Crystal record: Mg3ZnO2S2 (Pmm2)

This crystal was modelled from Mg2OS (Pmmn) by replacing 25% of the Mg by Zn in an ordered pattern.

Structure relaxed by HSE06 in our DFT code. Also run on that structure: G0W0@r2SCAN (VASP). Relaxed separately: r2SCAN (our DFT code) and the machine-learned potential SevenNet-0.

Computing times, on virtual CPUs of a shared AMD EPYC server
Method | k-points | One run
HSE06 (our DFT code) | 7×6×3 | 57 s on 2 CPUs
r2SCAN (our DFT code) | 7×6×3 | 30 s on 1 CPU
mBEEF (VASP) | 7×6×3 | not given
HISS (our DFT code) | 4×4×2 | 57 s on 1 CPU
G0W0@r2SCAN (VASP) | 4×4×2 | not given
evGW@r2SCAN (VASP) | 3×3×2 | not given
RPA@r2SCAN (VASP) | n/a | not given
SevenNet-0 | n/a | under 1 s on 1 CPU
One run is the wall time to compute the 8-atom cell from scratch, at fixed geometry with those k-points, plus any analysis of its bands, orbitals and charges, which differs between methods. Semilocal runs correct the energies, forces and stresses of HISS (our DFT code) for a coarse k-mesh, and a single run's time leaves them out. The RPA's time for a cell covers about twenty starts of its program, on the primitive cell and several k-meshes, which count as one run.

A machine-learned potential finds that this structure, once disturbed, distorts and gains at least 7 meV per atom. The G0W0@r2SCAN gap is rough, as its basis and k-mesh aren't fully converged.

Property | HSE06 | G0W0@r2SCAN | r2SCAN | SevenNet-0
Band gap (eV) | 2.90 | 3.41 | 2.31 | n/a
Volume per atom (Å³) | 13.65 | n/a | 13.64 | 14.36
Harmonic-mean electron mass (m_e) | n/a | n/a | 0.314 | n/a

In HSE06 the gap is indirect. evGW@r2SCAN tends to overestimate gaps. The self-consistent evGW@r2SCAN in the program VASP gives a band gap of 3.82 eV.

At 0 K, HSE06 finds it unstable, with imaginary vibration at the zone centre (down to 76i cm⁻¹).

Orthorhombic, Pmm2 (No. 25), with a = 3.531 Å, b = 4.001 Å, c = 7.729 Å
O 1a (0, 0, 0.420), 1d (1/2, 1/2, 0.582)
Zn 1a (0, 0, 0.154)
Mg 1d (1/2, 1/2, 0.843), 1b (0, 1/2, 0.435), 1c (1/2, 0, 0.555)
S 1a (0, 0, 0.844), 1d (1/2, 1/2, 0.166)

Zn has 1 O at 2.06 and 5 S at 2.39 to 2.67 Å.